Relaxed structures: Mn6AgZnN2

A uniaxial stress strained Mn6AgZnN2 along [110]. Positive strain is tensile. The atoms and the rest of the lattice relaxed, so that the only stress is the imposed one.

Mn6AgZnN2 (P4/mmm), spin-polarized, relaxed in LDA (VASP):
{"group": "P4/mmm", "cell": {"a": 3.722, "c": 7.552}, "sites": [["Ag", "1a", 0, 0, 0], ["Mn", "1c", 0.5, 0.5, 0], ["Mn", "1d", 0.5, 0.5, 0.5], ["Mn", "4i", 0, 0.5, 0.2673], ["N", "2h", 0.5, 0.5, 0.2523], ["Zn", "1b", 0, 0, 0.5]]}

Mn6AgZnN2 (P4/mmm), +1% uniaxial strain along [110], spin-polarized, relaxed in LDA (VASP):
{"group": "Cmmm", "cell": {"a": 5.242, "b": 5.317, "c": 7.538}, "sites": [["Ag", "2a", 0, 0, 0], ["Mn", "2b", 0, 0.5, 0], ["Mn", "2c", 0, 0.5, 0.5], ["Mn", "8m", 0.25, 0.25, 0.2672], ["N", "4l", 0, 0.5, 0.2522], ["Zn", "2d", 0, 0, 0.5]]}

Mn6AgZnN2 (P4/mmm), +2% uniaxial strain along [110], spin-polarized, relaxed in LDA (VASP):
{"group": "Cmmm", "cell": {"a": 5.221, "b": 5.369, "c": 7.522}, "sites": [["Ag", "2a", 0, 0, 0], ["Mn", "2b", 0, 0.5, 0], ["Mn", "2c", 0, 0.5, 0.5], ["Mn", "8m", 0.25, 0.25, 0.2671], ["N", "4l", 0, 0.5, 0.2521], ["Zn", "2d", 0, 0, 0.5]]}

Mn6AgZnN2 (P4/mmm), +3% uniaxial strain along [110], spin-polarized, relaxed in LDA (VASP):
{"group": "Cmmm", "cell": {"a": 5.202, "b": 5.422, "c": 7.504}, "sites": [["Ag", "2a", 0, 0, 0], ["Mn", "2b", 0, 0.5, 0], ["Mn", "2c", 0, 0.5, 0.5], ["Mn", "8m", 0.25, 0.25, 0.267], ["N", "4l", 0, 0.5, 0.252], ["Zn", "2d", 0, 0, 0.5]]}

Mn6AgZnN2 (P4/mmm), +3% uniaxial strain along [110], other dimensions held, spin-polarized, relaxed in LDA (VASP):
{"group": "Cmmm", "cell": {"a": 5.264, "b": 5.422, "c": 7.552}, "sites": [["Ag", "2a", 0, 0, 0], ["Mn", "2b", 0, 0.5, 0], ["Mn", "2c", 0, 0.5, 0.5], ["Mn", "8m", 0.25, 0.25, 0.2679], ["N", "4l", 0, 0.5, 0.2524], ["Zn", "2d", 0, 0, 0.5]]}
